Crystal record: MnVF5 (C2/c)

The starting structure is that of MnCrF5 (C2/c), with Cr replaced by V.

VASP relaxed the atoms and the lattice in PBE+U, with PBE PAW potentials (F, V_pv, Mn_pv), a 520 eV cutoff, Gaussian smearing of 0.05 eV, U = 3.25 eV on V d, U = 3.9 eV on Mn d and 5×5×3 k-points along the computed cell's own vectors. r2SCAN was run once at that geometry, with no U, from the same starting spins. The spins are collinear and spin–orbit coupling is left out, so no moment has an orbital part. An atom's moment is the part within a sphere round it, so the atoms' moments needn't add up to the cell's. In a test, such moments on V to Ni lay typically 0.2 to 0.4 μB from measured ordered moments. In a test, a search of spin orders like the one below ended with antiparallel spins for three in four known antiferromagnets, and with parallel ones for seven in eight ferromagnets.

Computing times, on virtual CPUs of a shared Intel Xeon server
Method | k-points | Work | Runs | Total CPU time
PBE+U (VASP) | 5×5×3 | 1 cell of 14 atoms, relaxed | 5 | 43 h
r2SCAN (VASP) | 5×5×3 | 1 cell of 14 atoms, fixed geometry | 1 | 86 min
A total includes any relaxation, mostly from another method's geometry, and further runs for band edges, spin states, other properties or references, whose cells and meshes can differ.

The PBE+U formation energy is against the pure elements, each relaxed by the same method but with no U on V or Mn. It includes the fitted corrections of Wang et al. (2021) that the Materials Project uses: −0.462 eV for each F, −1.700 eV for each V and −1.668 eV for each Mn. In a test on known compounds, such values lay typically 0.05 eV per atom from measured enthalpies, and over 0.18 in one case of ten. It doesn't show whether the crystal is stable against other compounds.

Property | Method and value
Net spin moment of the 14-atom cell | PBE+U gives 14.00 μB, r2SCAN gives 14.00 μB
Formation energy | PBE+U gives −3.115 eV/atom
Volume | PBE+U gives 13.99 Å³ per atom

In PBE+U the state given has parallel spins, and a gap at the computed k-points. Its spins started with sizes of 3 μB on V and 5 μB on Mn. The crystal was first relaxed from a start with parallel spins, and two other patterns of signs were then tried at that geometry. The first state is the one given. The nearest other had antiparallel spins that cancel, and lay 4 meV per atom of Mn or V above it. So small a difference leaves the true order open. The relaxation kept the symmetry of the atoms and their starting spins. Any distortions of under 0.02 Å were then averaged out.

The crystal is monoclinic, C2/c (No. 15), with a = 8.867 Å, b = 6.399 Å, c = 7.677 Å, β = 115.9°. These and the sites are of the conventional cell, and the computed one has 14 atoms.

Element | Site | Position | Spin moment in PBE+U (μB) | Spin moment in r2SCAN (μB)
F | 8f | 0.2413, 0.0286, 0.6285 | 0.02 | 0.02
F | 4e | 0, 0.1088, 1/4 | 0.02 | 0.04
F | 8f | 0.4829, 0.2002, 0.0403 | 0.02 | 0.03
V | 4a | 0, 0, 0 | 1.94 | 1.92
Mn | 4e | 0, 0.4630, 1/4 | 4.69 | 4.63